Relaxed structures: NaBiHf2O6

A uniaxial stress strained NaBiHf2O6 along [11-20]. Positive strain is tensile. The atoms and the rest of the lattice relaxed, so that the only stress is the imposed one.

NaBiHf2O6 (R3), +1% uniaxial strain along [11-20], relaxed in r2SCAN:
10
Lattice="2.879 -4.7552 -1.6412 0.0011 -4.7534 3.279 -2.8769 -4.7539 -1.6412" pbc="T T T"
O 1.241 -6.752 -2.042
O -1.123 -9.02 -1.139
O 1.549 -9.011 -0.387
Hf 0 -10.5 0.001
Bi 0.005 -7.349 -0.005
O -2.403 -6.743 -0.043
Hf 0.003 -3.286 0.007
Na 0.004 -0.019 0.001
O -0.437 -9.021 1.526
O 1.176 -6.756 2.066

NaBiHf2O6 (R3), +1% uniaxial strain along [11-20], relaxed in PBEsol:
10
Lattice="2.8705 -4.744 -1.6369 0.0009 -4.7417 3.2688 -2.8688 -4.7429 -1.6369" pbc="T T T"
O 1.232 -6.736 -2.023
Na -2.865 -4.746 -1.637
O -1.123 -9.009 -1.142
O 1.55 -9.001 -0.388
Hf -0.001 -10.468 -0.001
Bi 0.002 -7.315 -0.006
O -2.379 -6.729 -0.044
Hf 0.002 -3.285 0.007
O -0.44 -9.01 1.526
O 1.165 -6.74 2.048

NaBiHf2O6 (R3), +2% uniaxial strain along [11-20], relaxed in r2SCAN:
10
Lattice="2.9086 -4.7455 -1.638 0.0024 -4.7413 3.2682 -2.9042 -4.7427 -1.6383" pbc="T T T"
O 1.259 -6.741 -2.045
Na -2.897 -4.755 -1.636
O -1.14 -9 -1.132
O 1.554 -8.984 -0.392
Hf 0 -10.481 0
Bi 0.012 -7.335 -0.012
O -2.43 -6.721 -0.049
Hf 0.007 -3.277 0.013
O -0.432 -9.003 1.522
O 1.195 -6.747 2.054

NaBiHf2O6 (R3), +2% uniaxial strain along [11-20], relaxed in PBEsol:
10
Lattice="2.9 -4.7334 -1.6341 0.0019 -4.7284 3.257 -2.8962 -4.7311 -1.6341" pbc="T T T"
O 1.25 -6.722 -2.026
O -1.14 -8.988 -1.136
O 1.555 -8.972 -0.394
Hf -0.001 -10.446 -0.003
Bi 0.006 -7.299 -0.014
O -2.402 -6.708 -0.049
Hf 0.005 -3.274 0.013
O -0.436 -8.989 1.52
Na -2.887 -9.455 1.624
O 1.184 -6.729 2.035

NaBiHf2O6 (R3), +3% uniaxial strain along [11-20], relaxed in r2SCAN:
10
Lattice="2.9387 -4.7372 -1.6354 0.0041 -4.7304 3.2581 -2.9312 -4.7325 -1.6358" pbc="T T T"
O 1.276 -6.734 -2.05
Na -2.92 -4.738 -1.631
O -1.156 -8.98 -1.124
O 1.561 -8.959 -0.396
O -2.46 -6.698 -0.057
Hf 0 -10.465 -0.001
Bi 0.022 -7.324 -0.018
Hf 0.011 -3.268 0.018
O -0.424 -8.987 1.518
O 1.215 -6.738 2.043

NaBiHf2O6 (R3), +3% uniaxial strain along [11-20], relaxed in PBEsol:
10
Lattice="2.9296 -4.7238 -1.6315 0.0033 -4.7158 3.2458 -2.9234 -4.7199 -1.6318" pbc="T T T"
O 1.267 -6.712 -2.03
O -1.157 -8.967 -1.13
O 1.561 -8.945 -0.399
O -2.428 -6.685 -0.056
Hf -0.002 -10.427 -0.005
Bi 0.013 -7.285 -0.021
Hf 0.008 -3.265 0.018
O -0.431 -8.971 1.515
Na -2.91 -9.425 1.617
O 1.203 -6.719 2.021

NaBiHf2O6 (R3), +3% uniaxial strain along [11-20], other dimensions held, relaxed in r2SCAN:
10
Lattice="2.9349 -4.7661 -1.6451 0 -4.7661 3.2903 -2.9349 -4.7661 -1.6451" pbc="T T T"
O 1.273 -6.776 -2.075
Na -2.929 -4.779 -1.639
O -1.169 -9.034 -1.107
O 1.55 -9.017 -0.413
Hf -0.008 -10.543 0.009
Bi 0.015 -7.4 -0.01
O -2.484 -6.749 -0.046
Hf 0.007 -3.278 0.017
O -0.407 -9.041 1.535
O 1.217 -6.781 2.084

NaBiHf2O6 (R3), +3% uniaxial strain along [11-20], other dimensions held, relaxed in PBEsol:
10
Lattice="2.9265 -4.7555 -1.6404 0 -4.7555 3.2808 -2.9265 -4.7555 -1.6404" pbc="T T T"
O 1.263 -6.758 -2.052
Na -2.921 -4.75 -1.636
O -1.17 -9.026 -1.11
O 1.551 -9.009 -0.414
Hf -0.008 -10.512 0.008
Bi 0.009 -7.367 -0.01
O -2.451 -6.738 -0.044
Hf 0.005 -3.277 0.017
O -0.411 -9.03 1.535
O 1.206 -6.768 2.063
